Relaxed structures: Fe3Ga

The amount of Sn in Fe3Ga was varied, by putting it in place of one Ga atom in cells of 32 and 16 atoms. In each cell the atoms and the lattice relaxed.

Fe3Ga (Fm-3m), spin-polarized, relaxed in LDA (GPAW):
{"group": "Fm-3m", "cell": {"a": 5.611}, "sites": [["Fe", "4a", 0, 0, 0], ["Fe", "8c", 0.25, 0.25, 0.25], ["Ga", "4b", 0, 0, 0.5]]}

Fe3Ga (Fm-3m), spin-polarized, relaxed in MS1 (VASP):
{"group": "Fm-3m", "cell": {"a": 5.744}, "sites": [["Fe", "4a", 0, 0, 0], ["Fe", "8c", 0.25, 0.25, 0.25], ["Ga", "4b", 0, 0, 0.5]]}

Fe3Ga (Fm-3m), spin-polarized, relaxed in HSE06 (our DFT code):
{"group": "Fm-3m", "cell": {"a": 5.904}, "sites": [["Fe", "4a", 0, 0, 0], ["Fe", "8c", 0.25, 0.25, 0.25], ["Ga", "4b", 0, 0, 0.5]]}

Fe3Ga (Fm-3m), spin-polarized, relaxed in HISS (our DFT code):
{"group": "Fm-3m", "cell": {"a": 5.887}, "sites": [["Fe", "4a", 0, 0, 0], ["Fe", "8c", 0.25, 0.25, 0.25], ["Ga", "4b", 0, 0, 0.5]]}

Sn substituting for Ga in Fe3Ga (Fm-3m), 12.5% Sn, spin-polarized, relaxed in r2SCAN (our DFT code):
{"group": "Fm-3m", "cell": {"a": 11.65}, "sites": [["Fe", "8c", 0.25, 0.25, 0.25], ["Fe", "24e", 0, 0, 0.2503], ["Fe", "32f", 0.1245, 0.1245, 0.1245], ["Fe", "32f", 0.1289, 0.1289, 0.3711], ["Ga", "4a", 0, 0, 0], ["Ga", "24d", 0, 0.25, 0.25], ["Sn", "4b", 0, 0, 0.5]]}

Sn substituting for Ga in Fe3Ga (Fm-3m), 12.5% Sn, spin-polarized, relaxed in PBEsol (our DFT code):
{"group": "Fm-3m", "cell": {"a": 11.394}, "sites": [["Fe", "8c", 0.25, 0.25, 0.25], ["Fe", "24e", 0, 0, 0.2487], ["Fe", "32f", 0.125, 0.125, 0.125], ["Fe", "32f", 0.1287, 0.1287, 0.3713], ["Ga", "4a", 0, 0, 0], ["Ga", "24d", 0, 0.25, 0.25], ["Sn", "4b", 0, 0, 0.5]]}

Sn substituting for Ga in Fe3Ga (Fm-3m), 12.5% Sn, spin-polarized, relaxed in r2SCAN+rVV10 (our DFT code):
{"group": "Fm-3m", "cell": {"a": 11.607}, "sites": [["Fe", "8c", 0.25, 0.25, 0.25], ["Fe", "24e", 0, 0, 0.2503], ["Fe", "32f", 0.1245, 0.1245, 0.1245], ["Fe", "32f", 0.1288, 0.1288, 0.3712], ["Ga", "4a", 0, 0, 0], ["Ga", "24d", 0, 0.25, 0.25], ["Sn", "4b", 0, 0, 0.5]]}

Sn substituting for Ga in Fe3Ga (Fm-3m), 12.5% Sn, spin-polarized, relaxed in MS1 (VASP):
{"group": "Fm-3m", "cell": {"a": 11.581}, "sites": [["Fe", "8c", 0.25, 0.25, 0.25], ["Fe", "24e", 0, 0, 0.2555], ["Fe", "32f", 0.1223, 0.1223, 0.1223], ["Fe", "32f", 0.1298, 0.1298, 0.3702], ["Ga", "4a", 0, 0, 0], ["Ga", "24d", 0, 0.25, 0.25], ["Sn", "4b", 0, 0, 0.5]]}

Sn substituting for Ga in Fe3Ga (Fm-3m), 25% Sn, spin-polarized, relaxed in r2SCAN (our DFT code):
{"group": "Pm-3m", "cell": {"a": 5.856}, "sites": [["Fe", "1a", 0, 0, 0], ["Fe", "3c", 0, 0.5, 0.5], ["Fe", "8g", 0.2432, 0.2432, 0.2432], ["Ga", "3d", 0, 0, 0.5], ["Sn", "1b", 0.5, 0.5, 0.5]]}

Sn substituting for Ga in Fe3Ga (Fm-3m), 25% Sn, spin-polarized, relaxed in PBEsol (our DFT code):
{"group": "Pm-3m", "cell": {"a": 5.729}, "sites": [["Fe", "1a", 0, 0, 0], ["Fe", "3c", 0, 0.5, 0.5], ["Fe", "8g", 0.2426, 0.2426, 0.2426], ["Ga", "3d", 0, 0, 0.5], ["Sn", "1b", 0.5, 0.5, 0.5]]}

Sn substituting for Ga in Fe3Ga (Fm-3m), 25% Sn, spin-polarized, relaxed in r2SCAN+rVV10 (our DFT code):
{"group": "Pm-3m", "cell": {"a": 5.834}, "sites": [["Fe", "1a", 0, 0, 0], ["Fe", "3c", 0, 0.5, 0.5], ["Fe", "8g", 0.2433, 0.2433, 0.2433], ["Ga", "3d", 0, 0, 0.5], ["Sn", "1b", 0.5, 0.5, 0.5]]}

Sn substituting for Ga in Fe3Ga (Fm-3m), 25% Sn, spin-polarized, relaxed in MS1 (VASP):
{"group": "Pm-3m", "cell": {"a": 5.828}, "sites": [["Fe", "1a", 0, 0, 0], ["Fe", "3c", 0, 0.5, 0.5], ["Fe", "8g", 0.2425, 0.2425, 0.2425], ["Ga", "3d", 0, 0, 0.5], ["Sn", "1b", 0.5, 0.5, 0.5]]}

Sn substituting for Ga in Fe3Ga (Fm-3m), 25% Sn, spin-polarized, relaxed in HSE06 (our DFT code):
{"group": "Pm-3m", "cell": {"a": 5.962}, "sites": [["Fe", "1a", 0, 0, 0], ["Fe", "3c", 0, 0.5, 0.5], ["Fe", "8g", 0.2432, 0.2432, 0.2432], ["Ga", "3d", 0, 0, 0.5], ["Sn", "1b", 0.5, 0.5, 0.5]]}

Sn substituting for Ga in Fe3Ga (Fm-3m), 25% Sn, spin-polarized, relaxed in HISS (our DFT code) (doubtful: the cells may be in different spin or electronic states, so their differences needn't come from the stated change):
{"group": "Pm-3m", "cell": {"a": 5.987}, "sites": [["Fe", "1a", 0, 0, 0], ["Fe", "3c", 0, 0.5, 0.5], ["Fe", "8g", 0.2459, 0.2459, 0.2459], ["Ga", "3d", 0, 0, 0.5], ["Sn", "1b", 0.5, 0.5, 0.5]]}
